Relaxed structures: LaZnRhGe2

Films of LaZnRhGe2 with (100) faces were cut to different thicknesses. Each has the bulk's composition, and bare surfaces. The in-plane lattice was held at the bulk's, and all atoms relaxed.

LaZnRhGe2 (I-4m2), relaxed in r2SCAN+SOC:
{"group": "I-4m2", "cell": {"a": 4.206, "c": 10.712}, "sites": [["Ge", "4e", 0, 0, 0.379], ["La", "2a", 0, 0, 0], ["Rh", "2d", 0, 0.5, 0.75], ["Zn", "2c", 0, 0.5, 0.25]]}

The (100) surface of LaZnRhGe2 (I-4m2), 4.2 Å film, relaxed in r2SCAN:
10
Lattice="10.7095 0 0 0 4.2061 0 0 0 15.0797" pbc="T T F"
Ge 9.624 2.103 5.983
Zn 8.212 0 6.147
Ge 1.492 2.103 6.596
La 5.081 2.103 6.82
Rh 2.364 0 7.422
Rh 7.718 2.103 7.658
La 10.436 0 8.26
Ge 6.847 0 8.483
Zn 2.858 2.103 8.933
Ge 4.269 0 9.097

The (100) surface of LaZnRhGe2 (I-4m2), 4.2 Å film, relaxed in PBEsol:
10
Lattice="10.6598 0 0 0 4.1595 0 0 0 15.0797" pbc="T T F"
Ge 9.583 2.08 5.966
Zn 8.136 0 6.147
Ge 1.491 2.08 6.576
La 5.049 2.08 6.865
Rh 2.39 0 7.405
Rh 7.72 2.08 7.675
La 10.379 0 8.215
Ge 6.821 0 8.504
Zn 2.807 2.08 8.933
Ge 4.253 0 9.114

The (100) surface of LaZnRhGe2 (I-4m2), 4.2 Å film, relaxed in r2SCAN+SOC:
10
Lattice="10.7117 0 0 0 4.2059 0 0 0 15.0797" pbc="T T F"
Ge 9.639 2.103 5.962
Zn 8.226 0 6.127
Ge 1.489 2.103 6.628
La 5.057 2.103 6.823
Rh 2.368 0 7.45
Rh 7.724 2.103 7.63
La 10.413 0 8.257
Ge 6.845 0 8.452
Zn 2.87 2.103 8.953
Ge 4.283 0 9.117

The (100) surface of LaZnRhGe2 (I-4m2), 6.2 Å film, relaxed in r2SCAN:
15
Lattice="10.7095 0 0 0 4.2061 0 0 0 17.1594" pbc="T T F"
Zn 7.93 0 6.205
Ge 1.439 2.103 6.315
La 5.44 2.103 6.496
Ge 9.299 2.103 6.464
Rh 2.397 0 7.042
Ge 4.334 0 8.58
Ge 6.863 0 8.58
La 10.615 0 8.58
Zn 2.804 2.103 8.58
Rh 8.049 2.103 8.58
Rh 2.397 0 10.117
La 5.44 2.103 10.664
Ge 9.299 2.103 10.695
Ge 1.439 2.103 10.844
Zn 7.93 0 10.955

The (100) surface of LaZnRhGe2 (I-4m2), 6.2 Å film, relaxed in PBEsol:
15
Lattice="10.6598 0 0 0 4.1595 0 0 0 17.1594" pbc="T T F"
Zn 7.895 0 6.255
Ge 1.406 2.08 6.305
La 5.402 2.08 6.533
Ge 9.29 2.08 6.471
Rh 2.394 0 7.042
Ge 4.313 0 8.58
Ge 6.816 0 8.58
La 10.579 0 8.58
Zn 2.767 2.08 8.58
Rh 8.031 2.08 8.58
Rh 2.394 0 10.117
La 5.402 2.08 10.627
Ge 9.29 2.08 10.688
Zn 7.895 0 10.905
Ge 1.406 2.08 10.854

The (100) surface of LaZnRhGe2 (I-4m2), 6.2 Å film, relaxed in r2SCAN+SOC:
15
Lattice="10.7117 0 0 0 4.2059 0 0 0 17.1594" pbc="T T F"
Zn 7.931 0 6.202
Ge 1.438 2.103 6.318
La 5.442 2.103 6.497
Ge 9.301 2.103 6.46
Rh 2.396 0 7.042
Ge 4.336 0 8.58
Ge 6.867 0 8.58
La 10.615 0 8.58
Zn 2.805 2.103 8.58
Rh 8.056 2.103 8.58
Rh 2.396 0 10.117
La 5.442 2.103 10.663
Ge 9.301 2.103 10.7
Ge 1.438 2.103 10.842
Zn 7.931 0 10.957

The (100) surface of LaZnRhGe2 (I-4m2), 8.3 Å film, relaxed in r2SCAN:
20
Lattice="10.7095 0 0 0 4.2061 0 0 0 19.2391" pbc="T T F"
Ge 9.681 2.103 6.2
Ge 1.512 2.103 6.281
Zn 8.48 0 6.59
La 4.726 2.103 6.656
Rh 2.622 0 6.95
Rh 7.909 2.103 8.07
Ge 6.518 0 8.298
La 0.213 0 8.524
Zn 2.581 2.103 8.86
Ge 3.95 0 9.033
Ge 9.305 2.103 10.206
Zn 7.936 0 10.379
La 5.568 2.103 10.715
Ge 1.163 2.103 10.941
Rh 2.554 0 11.169
Rh 7.977 2.103 12.289
La 10.081 0 12.583
Zn 3.126 2.103 12.649
Ge 4.326 0 13.039
Ge 6.867 0 12.958

The (100) surface of LaZnRhGe2 (I-4m2), 8.3 Å film, relaxed in PBEsol:
20
Lattice="10.6598 0 0 0 4.1595 0 0 0 19.2391" pbc="T T F"
Ge 1.522 2.08 6.303
Ge 9.641 2.08 6.258
Zn 8.413 0 6.622
La 4.719 2.08 6.688
Rh 2.637 0 6.969
Rh 7.855 2.08 8.102
Ge 6.458 0 8.323
La 0.209 0 8.516
Zn 2.569 2.08 8.873
Ge 3.948 0 9.053
Ge 9.278 2.08 10.187
Zn 7.899 0 10.367
La 5.539 2.08 10.723
Ge 1.128 2.08 10.917
Rh 2.525 0 11.137
Rh 7.967 2.08 12.27
La 10.049 0 12.552
Zn 3.083 2.08 12.617
Ge 6.852 0 12.936
Ge 4.311 0 12.981

The (100) surface of LaZnRhGe2 (I-4m2), 8.3 Å film, relaxed in r2SCAN+SOC:
20
Lattice="10.7117 0 0 0 4.2059 0 0 0 19.2391" pbc="T T F"
Ge 9.68 2.103 6.197
Ge 1.514 2.103 6.282
Zn 8.479 0 6.589
La 4.734 2.103 6.658
Rh 2.621 0 6.948
Rh 7.914 2.103 8.071
Ge 6.52 0 8.302
La 0.21 0 8.523
Zn 2.581 2.103 8.856
Ge 3.951 0 9.03
Ge 9.307 2.103 10.209
Zn 7.937 0 10.383
La 5.566 2.103 10.716
Ge 1.164 2.103 10.937
Rh 2.558 0 11.168
Rh 7.977 2.103 12.292
La 10.09 0 12.581
Zn 3.123 2.103 12.65
Ge 4.324 0 13.042
Ge 6.87 0 12.958
